Relaxed structures from a DFT study of C on Si's site in HfSiO4 (I41/amd)

They can include metastable forms and reference structures, such as a clean host or a free molecule. Learned potentials proposed many of the starting structures, and made any amorphous part.

A periodic cell (CHf16O64Si15), relaxed in r2SCAN:
96
Lattice="6.5812 -6.5812 5.9708 6.5812 6.5812 5.9708 -6.5812 -6.5812 5.9708" pbc="T T T"
O -1.219 -1.662 2.657
O 1.219 -1.661 2.657
Si 0 -1.653 3.737
Hf 3.265 1.645 3.68
O 3.288 -2.865 4.143
O 3.281 -0.428 4.14
O 0 -2.867 4.816
O 0 -0.434 4.806
Hf 0 -4.937 5.225
Si 3.291 -1.646 5.224
O -4.503 -4.936 5.644
O -2.069 -4.937 5.633
O 2.07 -4.937 5.633
O 4.504 -4.935 5.644
O 2.061 1.644 5.56
O 4.496 1.645 5.621
O 4.508 -1.657 6.31
O 2.072 -1.648 6.306
Si -3.283 -4.937 6.712
Si 3.284 -4.937 6.712
Hf 0 -1.632 6.729
Si 3.265 1.645 6.68
Hf 6.581 -1.67 6.77
Hf 6.581 4.965 6.771
O 0 -6.16 7.143
O 0.001 -3.714 7.143
O 6.582 0.421 7.126
O 6.582 2.87 7.126
O 6.581 -6.029 7.297
O 6.582 -3.849 7.304
O -3.273 -6.156 7.792
O 3.274 -6.156 7.792
O -3.274 -3.717 7.793
O 3.274 -3.717 7.792
O 3.261 0.43 7.769
O 3.26 2.86 7.77
Hf -3.282 -8.235 8.21
Hf 3.283 -8.235 8.21
Si 0.001 -4.936 8.217
C 6.582 -4.934 8.209
Hf 3.283 -1.637 8.21
Si 6.582 1.646 8.204
O 5.362 -1.629 8.627
O 7.801 -1.628 8.627
O -1.215 -8.258 8.651
O 1.215 -8.258 8.651
O -1.214 -1.616 8.65
O 1.215 -1.616 8.65
O 5.492 -4.938 9.12
O 7.671 -4.938 9.119
O -1.224 -4.936 9.294
O 1.226 -4.936 9.294
O 5.359 1.645 9.277
O 7.805 1.645 9.277
Hf 3.319 -4.937 9.649
Si 0 -8.253 9.741
Si 0 -1.621 9.739
Si 6.581 -1.639 9.708
Hf 3.277 1.645 9.69
Hf 9.887 1.645 9.691
O 3.293 -9.446 10.114
O 3.301 -7.01 10.11
O 3.302 -2.863 10.11
O 9.861 -2.863 10.11
O 3.293 -0.427 10.114
O 9.871 -0.426 10.114
O 0 -7.022 10.8
O 0 -2.851 10.799
O 6.581 -2.859 10.775
O 6.581 -0.425 10.788
O 0 -9.457 10.862
O 0 -0.415 10.859
Hf 6.582 -4.937 11.101
Si 3.291 -8.227 11.196
Hf 0 -4.935 11.195
Si 3.291 -1.646 11.196
Si 9.872 -1.646 11.195
Hf 0 -11.519 11.289
O 4.522 -4.937 11.531
O 2.086 -4.936 11.591
O 2.074 -8.238 12.281
O 4.51 -8.229 12.277
O 2.073 -1.635 12.281
O 4.51 -1.644 12.277
O 8.653 -1.644 12.277
O 11.09 -1.635 12.281
Si 3.317 -4.937 12.651
Hf 6.582 -1.66 12.7
O 6.582 -6.151 13.093
O 6.582 -3.722 13.093
O 3.321 -6.151 13.74
O 3.321 -3.722 13.74
Hf 3.3 -8.219 14.182
Si 6.582 -4.936 14.181
O 5.367 -4.936 15.269
O 7.796 -4.936 15.27

A periodic cell (CHf16O64Si15, charge +2), relaxed in r2SCAN:
96
Lattice="6.5812 -6.5812 5.9708 6.5812 6.5812 5.9708 -6.5812 -6.5812 5.9708" pbc="T T T"
O -1.192 -1.593 2.616
O 1.195 -1.593 2.584
Si 0.016 -1.62 3.721
Hf 3.354 1.656 3.691
O 3.298 -2.861 4.127
O 3.274 -0.423 4.137
O 0.015 -2.863 4.77
O 0.101 -0.428 4.816
Hf 0.026 -4.937 5.214
Si 3.306 -1.649 5.217
O -4.489 -5.042 5.567
O -2.053 -4.957 5.624
O 2.139 -4.928 5.623
O 2.071 1.649 5.553
O 4.508 1.638 5.606
O 4.617 -4.942 5.681
O 2.102 -1.676 6.319
O 4.544 -1.675 6.28
Si -3.287 -4.95 6.678
Si 3.35 -4.95 6.722
Hf 0.027 -1.649 6.715
Hf 6.621 -1.587 6.708
Si 3.275 1.634 6.673
Hf 6.58 4.737 6.727
O 0.012 -6.151 7.102
O 7.092 -3.9 7.082
O 0.011 -3.712 7.116
O 6.584 0.399 7.119
O 6.579 2.793 7.118
O 3.268 -6.171 7.795
O -3.357 -6.136 7.8
O -3.263 -3.727 7.76
O 3.309 -3.749 7.826
O 3.291 0.414 7.753
O 3.288 2.844 7.763
Hf -3.278 -8.233 8.197
Hf 3.275 -8.238 8.204
O 5.701 -5.087 8.182
Si -0.015 -4.937 8.174
C 6.909 -4.527 8.166
Hf 3.299 -1.67 8.203
Si 6.595 1.59 8.221
O -1.217 -8.218 8.621
O 1.209 -8.25 8.605
O 5.411 -1.753 8.566
O 7.815 -1.662 8.609
O -1.194 -1.595 8.651
O 1.228 -1.604 8.662
O 7.668 -4.688 9.154
O -1.228 -4.952 9.26
O 1.164 -4.945 9.288
O 5.379 1.617 9.277
O 7.812 1.624 9.283
O 5.265 -5.226 9.51
Si 0.004 -8.219 9.687
Hf 3.168 -4.962 9.728
Si 6.595 -1.672 9.691
Si 0.012 -1.607 9.744
Hf 3.33 1.614 9.667
Hf 9.869 1.64 9.699
O 3.314 -9.475 10.108
O 3.239 -7.042 10.108
O 3.288 -2.89 10.123
O 9.893 -2.866 10.092
O 3.344 -0.46 10.078
O 9.897 -0.427 10.122
O 0.018 -9.429 10.795
O 0.01 -7.011 10.773
O -0.007 -2.873 10.779
O 6.56 -2.891 10.765
O 6.581 -0.444 10.755
O 0.006 -0.422 10.917
Hf 0.046 -11.47 11.009
Si 3.307 -8.252 11.187
Hf -0.017 -4.963 11.164
Si 3.294 -1.658 11.184
Si 9.885 -1.654 11.187
Hf 6.556 -4.951 11.252
O 2.043 -4.952 11.619
O 4.487 -4.957 11.622
O 2.092 -8.239 12.272
O 4.535 -8.221 12.261
O 8.659 -1.667 12.255
O 11.105 -1.662 12.274
O 2.06 -1.649 12.253
O 4.499 -1.639 12.28
Si 3.27 -4.945 12.695
Hf 6.582 -1.64 12.664
O 6.591 -6.152 13.08
O 6.572 -3.716 13.077
O 3.282 -6.156 13.777
O 3.267 -3.72 13.763
Si 6.58 -4.932 14.134
Hf 3.323 -8.222 14.171
O 5.383 -4.93 15.234
O 7.8 -4.936 15.209

A periodic cell (CHf16O64Si15, charge -2), relaxed in r2SCAN:
96
Lattice="6.5812 -6.5812 5.9708 6.5812 6.5812 5.9708 -6.5812 -6.5812 5.9708" pbc="T T T"
O -1.227 -1.694 2.643
O 1.228 -1.694 2.644
Si 0 -1.684 3.706
Hf 3.203 1.672 3.688
O 3.278 -2.867 4.13
O 3.254 -0.422 4.12
O 0 -2.911 4.782
O 0 -0.457 4.777
Hf 0 -5.099 5.163
Si 3.28 -1.641 5.196
O -2.066 -4.981 5.634
O 2.067 -4.981 5.633
O -4.487 -4.904 5.633
O 4.487 -4.904 5.633
O 2.072 1.61 5.617
O 4.495 1.644 5.604
O 2.07 -1.651 6.274
O 4.497 -1.635 6.27
Si -3.286 -4.938 6.711
Si 3.286 -4.938 6.711
Hf 0 -1.703 6.681
Hf 6.582 -1.646 6.719
Si 3.293 1.637 6.692
Hf 6.583 4.994 6.685
O 6.582 -6.266 7.005
O 0.001 -6.194 7.118
O 0.001 -3.762 7.104
O 6.581 0.417 7.084
O 6.582 2.826 7.113
O 6.582 -3.697 7.345
O -3.327 -6.146 7.798
O 3.327 -6.145 7.798
O -3.272 -3.713 7.778
O 3.272 -3.714 7.778
O 3.284 0.423 7.769
O 3.285 2.851 7.772
Hf -3.305 -8.235 8.195
Hf 3.306 -8.235 8.196
Si 0 -4.963 8.194
Hf 3.306 -1.635 8.186
Si 6.582 1.614 8.185
O -1.223 -1.709 8.585
O 1.223 -1.709 8.585
O 5.327 -1.563 8.591
O 7.836 -1.562 8.591
O -1.224 -8.284 8.656
O 1.225 -8.284 8.656
C 6.582 -3.844 8.738
O -1.232 -4.96 9.261
O 1.233 -4.96 9.261
O 5.472 -4.636 9.29
O 7.69 -4.637 9.289
O 5.359 1.598 9.263
O 7.804 1.599 9.264
Si 6.582 -2.002 9.607
Si 0 -8.307 9.736
Hf 3.378 -4.909 9.662
Si 0.001 -1.704 9.653
Hf 3.265 1.639 9.691
Hf 9.897 1.639 9.689
O 3.305 -9.448 10.1
O 3.329 -7.003 10.09
O 3.318 -2.852 10.108
O 9.844 -2.851 10.108
O 3.267 -0.424 10.109
O 9.897 -0.425 10.109
O 0 -2.907 10.737
O 6.582 -0.577 10.72
O 0 -0.466 10.682
O 0 -7.041 10.76
O 0 -9.489 10.868
O 6.582 -2.887 11.012
Si 3.302 -8.222 11.166
Hf 0.002 -4.953 11.176
Hf 6.581 -4.963 11.201
Si 3.299 -1.637 11.187
Si 9.864 -1.638 11.188
Hf 0.001 -11.656 11.429
O 4.51 -4.971 11.589
O 2.087 -4.938 11.575
O 2.084 -8.216 12.239
O 4.512 -8.233 12.244
O 2.082 -1.67 12.254
O 11.081 -1.67 12.254
O 4.492 -1.623 12.295
O 8.672 -1.623 12.296
Si 3.288 -4.945 12.664
Hf 6.581 -1.69 12.69
O 6.582 -6.211 13.114
O 6.582 -3.777 13.172
O 3.298 -6.159 13.74
O 3.296 -3.729 13.743
Hf 3.275 -8.216 14.154
Si 6.582 -5.007 14.226
O 5.34 -4.995 15.261
O 7.824 -4.995 15.26

A periodic cell (CHf16O64Si15, charge -1, atomic moments summing to 0.7 μB), relaxed in r2SCAN:
96
Lattice="6.5812 -6.5812 5.9708 6.5812 6.5812 5.9708 -6.5812 -6.5812 5.9708" pbc="T T T"
O -1.229 -1.675 2.645
O 1.229 -1.675 2.645
Si 0 -1.638 3.7
Hf 3.249 1.655 3.687
O 3.286 -2.867 4.134
O 3.281 -0.429 4.129
O 0 -2.858 4.793
O 0 -0.416 4.775
Hf 0 -4.959 5.202
Si 3.294 -1.646 5.208
O -2.067 -4.957 5.639
O 2.068 -4.957 5.638
O -4.489 -4.92 5.625
O 4.489 -4.92 5.624
O 2.071 1.624 5.6
O 4.497 1.63 5.61
O 4.503 -1.655 6.3
O 2.074 -1.646 6.278
Si -3.293 -4.944 6.71
Si 3.293 -4.943 6.709
Hf 0 -1.667 6.682
Hf 6.582 -1.674 6.743
Si 3.288 1.632 6.691
Hf 6.583 4.997 6.679
O 6.582 -6.268 6.977
O 0.001 -6.18 7.136
O 0.001 -3.747 7.11
O 6.581 0.393 7.128
O 6.582 2.818 7.105
O 6.581 -3.772 7.344
O -3.308 -6.154 7.796
O 3.309 -6.153 7.796
O -3.278 -3.723 7.784
O 3.278 -3.723 7.784
O 3.287 0.416 7.769
O 3.278 2.848 7.771
Hf -3.303 -8.241 8.196
Hf 3.304 -8.24 8.198
Si 0 -4.955 8.205
Hf 3.293 -1.648 8.195
Si 6.582 1.626 8.197
C 6.581 -4.185 8.622
O -1.221 -1.707 8.577
O 1.222 -1.706 8.577
O 5.358 -1.632 8.635
O 7.805 -1.632 8.636
O -1.216 -8.288 8.655
O 1.216 -8.288 8.655
O 5.478 -4.727 9.237
O 7.684 -4.727 9.237
O -1.229 -4.954 9.273
O 1.23 -4.954 9.272
O 5.361 1.631 9.277
O 7.802 1.631 9.277
Si 0.001 -1.719 9.648
Si 0 -8.307 9.748
Hf 3.332 -4.926 9.66
Si 6.581 -1.686 9.715
Hf 3.27 1.641 9.693
Hf 9.893 1.641 9.69
O 3.296 -9.448 10.104
O 3.302 -7.01 10.099
O 3.307 -2.864 10.104
O 9.857 -2.863 10.104
O 3.285 -0.435 10.104
O 9.879 -0.435 10.104
O 0 -2.917 10.732
O 0.001 -0.477 10.666
O 0 -7.049 10.783
O 6.582 -0.438 10.775
O 0 -9.493 10.881
O 6.581 -2.838 10.873
Si 3.288 -8.228 11.178
Hf 0.002 -4.957 11.196
Hf 6.581 -4.937 11.198
Si 3.302 -1.649 11.186
Si 9.861 -1.649 11.186
Hf 0.001 -11.672 11.37
O 2.085 -4.952 11.581
O 4.511 -4.957 11.571
O 4.508 -8.228 12.248
O 2.079 -8.237 12.27
O 2.09 -1.673 12.255
O 11.074 -1.673 12.256
O 4.511 -1.634 12.279
O 8.653 -1.635 12.28
Si 3.294 -4.949 12.662
Hf 6.581 -1.671 12.715
O 6.582 -6.183 13.1
O 6.582 -3.76 13.118
O 3.295 -6.166 13.74
O 3.304 -3.733 13.742
Hf 3.289 -8.228 14.164
Si 6.582 -4.978 14.207
O 5.346 -4.974 15.249
O 7.817 -4.974 15.249

A periodic cell (CHf16O64Si15, charge +1, atomic moments summing to 0.9 μB), relaxed in r2SCAN:
96
Lattice="6.5812 -6.5812 5.9708 6.5812 6.5812 5.9708 -6.5812 -6.5812 5.9708" pbc="T T T"
O -1.215 -1.661 2.646
O 1.217 -1.661 2.647
Si 0.001 -1.647 3.731
Hf 3.317 1.647 3.69
O 3.293 -2.863 4.143
O 3.28 -0.426 4.138
O 0 -2.854 4.816
O 0.001 -0.412 4.784
Hf 0 -4.933 5.22
Si 3.29 -1.644 5.223
O -2.078 -4.934 5.63
O 2.08 -4.934 5.629
O 2.067 1.648 5.553
O 4.5 1.648 5.619
O -4.52 -4.934 5.661
O 4.521 -4.935 5.66
O 4.508 -1.655 6.308
O 2.071 -1.643 6.303
Si -3.286 -4.934 6.715
Si 3.288 -4.934 6.715
Hf 0 -1.633 6.729
Si 3.268 1.647 6.678
Hf 6.583 -1.616 6.757
Hf 6.583 4.91 6.756
O 0.001 -6.155 7.136
O 0.001 -3.713 7.137
O 6.582 0.433 7.125
O 6.582 2.861 7.124
O 6.583 -6.022 7.314
O 6.58 -3.847 7.313
O -3.272 -6.15 7.799
O 3.273 -6.149 7.799
O -3.27 -3.718 7.799
O 3.273 -3.719 7.799
O 3.262 0.434 7.767
O 3.262 2.86 7.767
Hf -3.279 -8.238 8.207
Hf 3.28 -8.238 8.209
Si 0.001 -4.934 8.206
C 6.583 -4.929 8.209
Hf 3.279 -1.631 8.209
Si 6.582 1.647 8.211
O -1.213 -8.254 8.648
O 1.214 -8.254 8.648
O -1.213 -1.615 8.648
O 1.213 -1.615 8.648
O 5.366 -1.627 8.618
O 7.798 -1.628 8.619
O 5.495 -4.933 9.1
O 7.668 -4.93 9.099
O -1.212 -4.935 9.294
O 1.214 -4.934 9.293
O 5.36 1.647 9.28
O 7.804 1.647 9.28
Si 0.001 -8.249 9.736
Hf 3.266 -4.934 9.663
Si 0.001 -1.62 9.736
Si 6.581 -1.639 9.702
Hf 3.283 1.647 9.687
Hf 9.881 1.647 9.684
O 3.29 -9.445 10.113
O 3.303 -7.007 10.108
O 3.303 -2.861 10.108
O 9.861 -2.86 10.108
O 3.291 -0.423 10.113
O 9.873 -0.424 10.114
O 0 -7.018 10.796
O 0 -2.853 10.795
O 6.581 -2.874 10.756
O 6.582 -0.431 10.787
O 0 -9.449 10.863
O 0 -0.421 10.863
Hf 0.002 -11.517 11.23
Si 3.293 -8.225 11.193
Hf 0.002 -4.936 11.198
Hf 6.581 -4.934 11.158
Si 3.292 -1.643 11.193
Si 9.872 -1.643 11.194
O 4.516 -4.934 11.525
O 2.083 -4.934 11.591
O 2.074 -8.237 12.278
O 4.512 -8.223 12.273
O 2.074 -1.632 12.278
O 4.511 -1.644 12.274
O 8.653 -1.644 12.274
O 11.09 -1.632 12.278
Si 3.315 -4.934 12.65
Hf 6.581 -1.654 12.699
O 6.583 -6.145 13.089
O 6.583 -3.723 13.09
O 3.32 -6.148 13.738
O 3.32 -3.721 13.738
Hf 3.303 -8.211 14.177
Si 6.582 -4.935 14.181
O 5.369 -4.934 15.27
O 7.795 -4.934 15.269

A periodic cell (CHf16O64Si15, charge +1, atomic moments summing to 0.8 μB), relaxed in r2SCAN:
96
Lattice="6.5812 -6.5812 5.9708 6.5812 6.5812 5.9708 -6.5812 -6.5812 5.9708" pbc="T T T"
O -1.226 -1.652 2.649
O 1.198 -1.599 2.64
Si -0.013 -1.619 3.734
Hf 3.419 1.652 3.719
O 3.271 -2.853 4.136
O 3.327 -0.421 4.151
O 0.006 -2.844 4.805
O -0.046 -0.408 4.813
Hf -0.009 -4.925 5.215
Si 3.29 -1.639 5.225
O -2.099 -4.926 5.641
O 2.062 -4.926 5.619
O 4.497 -4.926 5.621
O 4.521 1.658 5.636
O -4.552 -4.927 5.67
O 2.051 1.637 5.707
O 4.508 -1.655 6.308
O 2.072 -1.624 6.306
Si -3.316 -4.925 6.725
Si 3.272 -4.925 6.694
Hf -0.008 -1.629 6.718
Hf 6.566 -1.593 6.747
Si 3.322 1.653 6.73
Hf 6.565 4.903 6.748
O 0.017 -6.145 7.123
O 0.019 -3.706 7.122
O 6.58 0.441 7.127
O 6.58 2.869 7.127
O 6.42 -6.004 7.234
O 6.424 -3.851 7.236
O -3.292 -6.134 7.814
O 3.286 -6.136 7.788
O -3.289 -3.716 7.814
O 3.289 -3.716 7.788
O 3.321 0.439 7.805
O 3.313 2.872 7.801
C 6.115 -4.927 7.89
Hf -3.288 -8.218 8.215
Hf 3.276 -8.226 8.213
Si 0.046 -4.925 8.188
Hf 3.278 -1.625 8.212
Si 6.58 1.656 8.213
O -1.216 -8.232 8.64
O 1.211 -8.232 8.64
O 7.78 -1.674 8.617
O -1.215 -1.624 8.638
O 1.213 -1.62 8.641
O 5.359 -1.621 8.616
O 5.503 -4.928 9.023
O -1.142 -4.924 9.289
O 1.252 -4.925 9.282
O 5.366 1.659 9.291
O 7.803 1.657 9.273
O 7.949 -4.896 9.606
Si -0.002 -8.226 9.724
Hf 3.266 -4.927 9.665
Si 6.567 -1.651 9.708
Si -0.002 -1.625 9.723
Hf 3.296 1.654 9.709
Hf 9.867 1.655 9.677
O 3.272 -9.437 10.124
O 3.293 -6.998 10.111
O 3.296 -2.854 10.111
O 9.915 -2.851 10.123
O 3.277 -0.416 10.124
O 9.854 -0.418 10.106
O -0.003 -9.431 10.838
O 0.002 -6.999 10.794
O 0.003 -2.85 10.795
O 6.523 -2.856 10.793
O -0.006 -0.421 10.838
O 6.585 -0.421 10.775
Hf -0.009 -11.508 11.138
Si 3.278 -8.216 11.199
Hf 0.027 -4.926 11.191
Hf 6.602 -4.925 11.221
Si 3.279 -1.635 11.199
Si 9.873 -1.632 11.195
O 4.512 -4.927 11.508
O 2.086 -4.926 11.593
O 2.056 -8.226 12.282
O 4.496 -8.229 12.279
O 2.057 -1.625 12.28
O 4.492 -1.621 12.285
O 8.652 -1.647 12.273
O 11.088 -1.613 12.281
Si 3.323 -4.927 12.648
Hf 6.572 -1.639 12.689
O 6.563 -6.144 13.105
O 6.571 -3.71 13.104
O 3.323 -6.141 13.735
O 3.322 -3.711 13.733
Hf 3.295 -8.216 14.182
Si 6.584 -4.927 14.173
O 5.374 -4.922 15.262
O 7.797 -4.928 15.26

A periodic cell (CHf16O64Si15, charge -1, atomic moments summing to 0.7 μB), relaxed in r2SCAN:
96
Lattice="6.5812 -6.5812 5.9708 6.5812 6.5812 5.9708 -6.5812 -6.5812 5.9708" pbc="T T T"
O -1.198 -1.637 2.649
O 1.238 -1.661 2.658
Si 0.016 -1.649 3.731
Hf 3.278 1.642 3.686
O 3.301 -0.437 4.131
O 3.317 -2.866 4.16
O 0.008 -2.875 4.8
O 0.038 -0.451 4.814
Hf 0.022 -4.939 5.225
Si 3.313 -1.644 5.229
O 2.047 1.642 5.527
O -4.451 -4.946 5.571
O -2.036 -4.94 5.627
O 2.114 -4.939 5.643
O 4.492 1.642 5.62
O 4.556 -4.943 5.664
O 2.092 -1.654 6.303
O 4.527 -1.654 6.309
Si -3.265 -4.94 6.687
Si 3.332 -4.941 6.737
Hf 0.02 -1.63 6.715
Si 3.237 1.64 6.657
Hf 6.617 -1.695 6.751
Hf 6.616 4.979 6.756
O 0.018 -6.158 7.128
O 0.016 -3.72 7.13
O 6.587 0.412 7.134
O 6.589 2.87 7.135
O 6.806 -6.053 7.172
O 6.816 -3.835 7.152
O -3.265 -6.158 7.768
O 3.289 -6.17 7.793
O -3.263 -3.722 7.767
O 3.293 -3.713 7.793
O 3.253 0.426 7.753
O 3.255 2.854 7.754
C 7.123 -4.945 7.879
Hf -3.273 -8.232 8.209
Hf 3.303 -8.22 8.212
Si 0.009 -4.939 8.211
Hf 3.304 -1.661 8.21
Si 6.589 1.641 8.2
O -1.206 -8.235 8.635
O 1.227 -8.24 8.635
O 5.386 -1.672 8.618
O -1.206 -1.643 8.636
O 1.227 -1.637 8.635
O 7.816 -1.639 8.625
O 7.752 -4.934 9.047
O -1.233 -4.941 9.27
O 1.196 -4.938 9.307
O 5.366 1.639 9.27
O 7.799 1.64 9.296
O 5.278 -4.94 9.439
Si 0.011 -8.232 9.715
Hf 3.377 -4.94 9.733
Si 6.596 -1.652 9.703
Si 0.011 -1.646 9.716
Hf 3.298 1.639 9.662
Hf 9.88 1.642 9.724
O 3.321 -9.456 10.104
O 3.292 -7.03 10.123
O 3.288 -2.851 10.12
O 9.883 -2.861 10.102
O 3.325 -0.426 10.103
O 9.895 -0.433 10.13
O 0.008 -9.45 10.803
O 0.002 -7.023 10.794
O 0.001 -2.856 10.794
O 6.624 -2.849 10.785
O 0.008 -0.428 10.806
O 6.588 -0.426 10.772
Hf 6.457 -4.941 11.032
Hf 0.041 -11.519 11.183
Si 3.312 -8.242 11.193
Hf 0.003 -4.939 11.19
Si 9.893 -1.655 11.199
Si 3.312 -1.64 11.192
O 2.044 -4.943 11.648
O 4.483 -4.938 11.715
O 2.102 -8.238 12.276
O 4.529 -8.232 12.274
O 4.528 -1.652 12.274
O 2.104 -1.642 12.277
O 8.673 -1.649 12.274
O 11.107 -1.643 12.28
Si 3.241 -4.941 12.732
Hf 6.601 -1.668 12.687
O 6.574 -6.173 13.105
O 6.576 -3.707 13.105
O 3.26 -6.161 13.805
O 3.256 -3.72 13.804
Hf 3.307 -8.231 14.178
Si 6.571 -4.94 14.15
O 7.79 -4.94 15.24
O 5.364 -4.938 15.254

A periodic cell (CHf16O64Si15, charge -1, atomic moments summing to 0.7 μB), relaxed in r2SCAN:
96
Lattice="6.5812 -6.5812 5.9708 6.5812 6.5812 5.9708 -6.5812 -6.5812 5.9708" pbc="T T T"
O -1.209 -1.664 2.687
O 1.228 -1.673 2.686
Hf 3.25 1.619 3.698
Si 0.01 -1.674 3.766
O 3.305 -2.876 4.146
O 3.289 -0.45 4.142
O 0.004 -2.9 4.827
O 0.023 -0.487 4.877
Hf 0.01 -4.957 5.225
Si 3.289 -1.66 5.226
O -4.479 -4.966 5.632
O 4.5 -4.974 5.632
O 2.079 1.644 5.615
O 4.507 1.645 5.626
O -2.058 -4.942 5.652
O 2.077 -4.936 5.653
O 2.078 -1.68 6.319
O 4.5 -1.632 6.296
Si -3.285 -4.947 6.72
Si 3.306 -4.948 6.72
Hf 6.589 -1.714 6.676
Si 3.297 1.639 6.705
Hf 0.011 -1.647 6.76
Hf 6.592 4.967 6.775
O 6.586 -3.611 6.958
O 0.01 -6.149 7.124
O 6.596 0.459 7.115
O 0.008 -3.715 7.154
O 6.588 2.89 7.151
O 6.603 -6.092 7.383
O -3.276 -6.167 7.795
O 3.288 -6.169 7.794
O -3.298 -3.734 7.803
O 3.33 -3.737 7.805
O 3.285 0.422 7.784
O 3.297 2.856 7.784
Hf -3.283 -8.24 8.21
Hf 3.299 -8.24 8.211
Si 0.009 -4.939 8.221
Hf 3.314 -1.653 8.211
Si 6.591 1.648 8.21
C 6.593 -5.337 8.492
O -1.213 -8.181 8.583
O 1.231 -8.185 8.583
O 5.365 -1.636 8.623
O 7.821 -1.647 8.628
O -1.205 -1.601 8.666
O 1.225 -1.603 8.666
O 5.482 -5.194 9.278
O 7.694 -5.15 9.266
O -1.221 -4.939 9.287
O 1.24 -4.936 9.285
O 5.371 1.633 9.291
O 7.809 1.639 9.293
Si 0.009 -8.166 9.653
Hf 3.348 -4.967 9.671
Si 6.592 -1.684 9.68
Hf 3.282 1.63 9.702
Hf 9.9 1.631 9.704
Si 0.01 -1.586 9.762
O 3.302 -9.459 10.118
O 3.301 -7.033 10.113
O 3.308 -2.877 10.112
O 9.881 -2.876 10.112
O 3.302 -0.442 10.118
O 9.877 -0.441 10.118
O 0.008 -9.41 10.664
O 0.011 -6.971 10.742
O 6.582 -2.909 10.753
O 0.009 -2.839 10.8
O 6.593 -0.466 10.776
O 0.01 -0.397 10.894
Si 3.311 -8.242 11.198
Hf 6.589 -4.978 11.205
Hf 0.01 -4.926 11.205
Si 3.294 -1.662 11.192
Si 9.889 -1.661 11.192
Hf 0.01 -11.385 11.351
O 2.092 -4.932 11.597
O 4.52 -4.944 11.59
O 2.1 -8.219 12.269
O 4.526 -8.249 12.286
O 4.516 -1.662 12.261
O 8.666 -1.668 12.259
O 2.087 -1.649 12.289
O 11.095 -1.645 12.29
Si 3.301 -4.942 12.677
Hf 6.59 -1.654 12.664
O 6.592 -6.14 13.12
O 6.59 -3.714 13.109
O 3.307 -6.158 13.758
O 3.305 -3.725 13.756
Hf 3.289 -8.233 14.181
Si 6.591 -4.921 14.211
O 5.357 -4.927 15.256
O 7.824 -4.924 15.257
